Relaxed structures: SnSi4

One point defect at a time was put into SnSi4: Sn vacancy; Si-on-Sn antisite. The perfect cell has 30 atoms. Its lattice was held, and the atoms relaxed.

SnSi4 (I-4m2), relaxed in r2SCAN:
{"group": "I-4m2", "cell": {"a": 4.001, "c": 28.461}, "sites": [["Si", "2b", 0, 0, 0.5], ["Si", "2c", 0, 0.5, 0.25], ["Si", "4e", 0, 0, 0.1113], ["Si", "4e", 0, 0, 0.2964], ["Si", "4f", 0, 0.5, 0.6571], ["Sn", "4f", 0, 0.5, 0.0553]]}

SnSi4 (I-4m2), relaxed in PBEsol:
{"group": "I-4m2", "cell": {"a": 3.992, "c": 28.346}, "sites": [["Si", "2a", 0, 0, 0], ["Si", "2d", 0, 0.5, 0.75], ["Si", "4e", 0, 0, 0.2037], ["Si", "4e", 0, 0, 0.3884], ["Si", "4f", 0, 0.5, 0.1573], ["Sn", "4f", 0, 0.5, 0.5555]]}

A neutral Sn vacancy in SnSi4 (I-4m2), 30-atom cell, relaxed in r2SCAN:
29
Lattice="4.0005 4.0005 0 8.0011 -4.0005 0 -2.0003 -2.0003 -14.2307" pbc="T T T"
Sn 6.036 -4.046 -12.719
Sn 2 0 -12.691
Sn 5.966 0.045 -12.719
Si 4.001 -4.001 -11.117
Si 8.002 -3.944 -11.061
Si 4 -0.056 -11.061
Si 0 -2 -9.786
Si 4.013 -2.023 -9.758
Si 7.989 -1.977 -9.758
Si 2.005 -2.011 -8.434
Si 6.001 -2 -8.43
Si 9.996 -1.99 -8.434
Si 5.98 -3.989 -7.107
Si 2 0 -7.091
Si 6.022 -0.012 -7.107
Si 7.952 -3.997 -5.789
Si 4.049 -0.003 -5.789
Si 8.001 0 -5.737
Si 4.001 2 -4.467
Si 3.989 -1.974 -4.412
Si 8.013 -2.027 -4.412
Si 6.001 -2 -3.098
Si 1.966 -1.541 -3.149
Si 2.034 1.541 -3.149
Sn 10.25 -0.209 -1.556
Sn 5.752 0.209 -1.556
Si 0.629 -0.039 -0.051
Si 3.372 0.039 -0.051
Si 8.001 0 -0.049

A neutral Sn vacancy in SnSi4 (I-4m2), 30-atom cell, relaxed in PBEsol:
29
Lattice="3.9918 3.9918 0 7.9836 -3.9918 0 -1.9959 -1.9959 -14.173" pbc="T T T"
Sn 6.021 -4.093 -12.706
Sn 1.996 0 -12.711
Sn 5.954 0.101 -12.706
Si 3.992 -3.992 -11.086
Si 7.991 -3.95 -11.041
Si 3.985 -0.042 -11.041
Si 0 -1.996 -9.744
Si 4.009 -2.013 -9.729
Si 7.967 -1.979 -9.729
Si 2.007 -2.005 -8.389
Si 5.988 -1.996 -8.387
Si 9.969 -1.987 -8.389
Si 5.961 -3.979 -7.057
Si 6.015 -0.013 -7.057
Si 1.996 0 -7.034
Si 7.932 -4 -5.731
Si 4.044 0.008 -5.731
Si 7.984 0 -5.674
Si 3.96 -1.959 -4.353
Si 8.015 -2.033 -4.353
Si 3.992 1.996 -4.376
Si 5.988 -1.996 -3.074
Si 1.962 -1.45 -3.048
Si 2.03 1.45 -3.048
Sn 10.209 -0.225 -1.56
Sn 5.759 0.225 -1.56
Si 0.676 -0.054 -0.199
Si 3.315 0.054 -0.199
Si 7.984 0 -0.053

A neutral Si-on-Sn antisite in SnSi4 (I-4m2), 30-atom cell, relaxed in r2SCAN:
30
Lattice="4.0005 4.0005 0 8.0011 -4.0005 0 -2.0003 -2.0003 -14.2307" pbc="T T T"
Si 6.001 -2 -14.219
Sn 6.029 -4.037 -12.697
Sn 2 0 -12.746
Sn 5.972 0.036 -12.697
Si 4.001 -4.001 -11.114
Si 0.02 0.011 -11.093
Si 3.981 -0.011 -11.093
Si 0 -2 -9.776
Si 4.008 -2.008 -9.779
Si 7.994 -1.993 -9.779
Si 2.009 -2.01 -8.436
Si 6.001 -2 -8.435
Si 9.993 -1.991 -8.436
Si 5.993 -3.994 -7.095
Si 2 0 -7.099
Si 6.009 -0.006 -7.095
Si -0.012 -0.013 -5.764
Si 4.012 0.013 -5.764
Si 8.001 0 -5.744
Si 3.984 -1.976 -4.426
Si 8.017 -2.025 -4.426
Si 4.001 2 -4.394
Si 6.001 -2 -3.155
Si 1.998 1.882 -3.053
Si 6.003 2.118 -3.053
Si 2 0 -1.594
Sn 5.98 0.021 -1.563
Sn 10.022 -0.021 -1.563
Si 0.145 0.002 -0.128
Si 3.856 -0.002 -0.128

A neutral Si-on-Sn antisite in SnSi4 (I-4m2), 30-atom cell, relaxed in PBEsol:
30
Lattice="3.9918 3.9918 0 7.9836 -3.9918 0 -1.9959 -1.9959 -14.173" pbc="T T T"
Si 5.988 -1.996 -14.159
Sn 1.996 0 -12.695
Sn 6.018 -4.031 -12.642
Sn 5.958 0.04 -12.642
Si 3.992 -3.992 -11.066
Si 0.022 0.011 -11.043
Si 3.969 -0.011 -11.043
Si 0 -1.996 -9.732
Si 4 -2.005 -9.736
Si 7.976 -1.987 -9.736
Si 2.005 -2.007 -8.401
Si 5.988 -1.996 -8.4
Si 9.97 -1.985 -8.401
Si 5.979 -3.985 -7.066
Si 1.996 0 -7.071
Si 5.997 -0.007 -7.066
Si -0.011 -0.014 -5.742
Si 4.003 0.014 -5.742
Si 7.984 0 -5.72
Si 3.973 -1.971 -4.412
Si 8.002 -2.021 -4.412
Si 3.992 1.996 -4.379
Si 5.988 -1.996 -3.147
Si 1.994 1.878 -3.045
Si 5.99 2.114 -3.045
Si 1.996 0 -1.592
Sn 5.968 0.02 -1.559
Sn 9.999 -0.02 -1.559
Si 0.146 0.003 -0.129
Si 3.845 -0.003 -0.129
